Relaxed structures: Rh7Ga

One point defect at a time was put into Rh7Ga: Ga vacancy; Rh vacancy (next to 12 Rh); B interstitial. The perfect cell has 32 atoms. Its lattice was held, and the atoms relaxed.

Rh7Ga (Fm-3m), relaxed in PBEsol:
{"group": "Fm-3m", "cell": {"a": 7.562}, "sites": [["Ga", "4b", 0, 0, 0.5], ["Rh", "4a", 0, 0, 0], ["Rh", "24d", 0, 0.25, 0.25]]}

Rh7Ga (Fm-3m), relaxed in r2SCAN+SOC:
{"group": "Fm-3m", "cell": {"a": 7.599}, "sites": [["Ga", "4b", 0, 0, 0.5], ["Rh", "4a", 0, 0, 0], ["Rh", "24d", 0, 0.25, 0.25]]}

A neutral Ga vacancy in Rh7Ga (Fm-3m), 32-atom cell, relaxed in r2SCAN:
{"group": "Pm-3m", "cell": {"a": 7.598}, "sites": [["Ga", "3d", 0, 0, 0.5], ["Rh", "1a", 0, 0, 0], ["Rh", "3c", 0, 0.5, 0.5], ["Rh", "12i", 0, 0.2502, 0.2502], ["Rh", "12j", 0.2529, 0.2529, 0.5]]}

A neutral Ga vacancy in Rh7Ga (Fm-3m), 32-atom cell, relaxed in PBEsol:
{"group": "Pm-3m", "cell": {"a": 7.562}, "sites": [["Ga", "3d", 0, 0, 0.5], ["Rh", "1a", 0, 0, 0], ["Rh", "3c", 0, 0.5, 0.5], ["Rh", "12i", 0, 0.2502, 0.2502], ["Rh", "12j", 0.2533, 0.2533, 0.5]]}

A neutral Ga vacancy in Rh7Ga (Fm-3m), 32-atom cell, relaxed in r2SCAN+SOC:
{"group": "Pm-3m", "cell": {"a": 7.599}, "sites": [["Ga", "3d", 0, 0, 0.5], ["Rh", "1a", 0, 0, 0], ["Rh", "3c", 0, 0.5, 0.5], ["Rh", "12i", 0, 0.2502, 0.2502], ["Rh", "12j", 0.2529, 0.2529, 0.5]]}

A neutral Rh vacancy (next to 12 Rh) in Rh7Ga (Fm-3m), 32-atom cell, relaxed in r2SCAN:
{"group": "Pm-3m", "cell": {"a": 7.598}, "sites": [["Ga", "1b", 0.5, 0.5, 0.5], ["Ga", "3d", 0, 0, 0.5], ["Rh", "3c", 0, 0.5, 0.5], ["Rh", "12i", 0, 0.2493, 0.2493], ["Rh", "12j", 0.2492, 0.2492, 0.5]]}

A neutral Rh vacancy (next to 12 Rh) in Rh7Ga (Fm-3m), 32-atom cell, relaxed in PBEsol:
{"group": "Pm-3m", "cell": {"a": 7.562}, "sites": [["Ga", "1b", 0.5, 0.5, 0.5], ["Ga", "3d", 0, 0, 0.5], ["Rh", "3c", 0, 0.5, 0.5], ["Rh", "12i", 0, 0.2492, 0.2492], ["Rh", "12j", 0.2493, 0.2493, 0.5]]}

A neutral Rh vacancy (next to 12 Rh) in Rh7Ga (Fm-3m), 32-atom cell, relaxed in r2SCAN+SOC:
{"group": "Pm-3m", "cell": {"a": 7.599}, "sites": [["Ga", "1b", 0.5, 0.5, 0.5], ["Ga", "3d", 0, 0, 0.5], ["Rh", "3c", 0, 0.5, 0.5], ["Rh", "12i", 0, 0.2493, 0.2493], ["Rh", "12j", 0.2492, 0.2492, 0.5]]}

A neutral B interstitial in Rh7Ga (Fm-3m), 32-atom cell, relaxed in r2SCAN:
{"group": "P4mm", "cell": {"a": 7.598, "c": 7.598}, "sites": [["B", "1b", 0.5, 0.5, 0.7631], ["Ga", "1a", 0, 0, 0.4997], ["Ga", "1b", 0.5, 0.5, 0.4714], ["Ga", "2c", 0, 0.5, 0.0022], ["Rh", "1a", 0, 0, 0.0003], ["Rh", "1b", 0.5, 0.5, 0.0229], ["Rh", "2c", 0, 0.5, 0.4964], ["Rh", "4d", 0.2463, 0.2463, 0.0018], ["Rh", "4d", 0.2488, 0.2488, 0.4988], ["Rh", "4e", 0, 0.2476, 0.7493], ["Rh", "4e", 0, 0.2493, 0.2509], ["Rh", "4f", 0.2361, 0.5, 0.7501], ["Rh", "4f", 0.2446, 0.5, 0.248]]}

A neutral B interstitial in Rh7Ga (Fm-3m), 32-atom cell, relaxed in PBEsol:
{"group": "P4mm", "cell": {"a": 7.562, "c": 7.562}, "sites": [["B", "1b", 0.5, 0.5, 0.7611], ["Ga", "1a", 0, 0, 0.4995], ["Ga", "1b", 0.5, 0.5, 0.4712], ["Ga", "2c", 0, 0.5, 0.0026], ["Rh", "1a", 0, 0, 0.0004], ["Rh", "1b", 0.5, 0.5, 0.0218], ["Rh", "2c", 0, 0.5, 0.4968], ["Rh", "4d", 0.2465, 0.2465, 0.0018], ["Rh", "4d", 0.2491, 0.2491, 0.4989], ["Rh", "4e", 0, 0.2475, 0.7494], ["Rh", "4e", 0, 0.2493, 0.2509], ["Rh", "4f", 0.2357, 0.5, 0.7503], ["Rh", "4f", 0.2448, 0.5, 0.248]]}

A neutral B interstitial in Rh7Ga (Fm-3m), 32-atom cell, relaxed in r2SCAN+SOC:
{"group": "P4mm", "cell": {"a": 7.599, "c": 7.599}, "sites": [["B", "1b", 0.5, 0.5, 0.7632], ["Ga", "1a", 0, 0, 0.4997], ["Ga", "1b", 0.5, 0.5, 0.4714], ["Ga", "2c", 0, 0.5, 0.0021], ["Rh", "1a", 0, 0, 0.0004], ["Rh", "1b", 0.5, 0.5, 0.0229], ["Rh", "2c", 0, 0.5, 0.4963], ["Rh", "4d", 0.2463, 0.2463, 0.0018], ["Rh", "4d", 0.2488, 0.2488, 0.4988], ["Rh", "4e", 0, 0.2476, 0.7493], ["Rh", "4e", 0, 0.2493, 0.2508], ["Rh", "4f", 0.2361, 0.5, 0.7501], ["Rh", "4f", 0.2446, 0.5, 0.248]]}
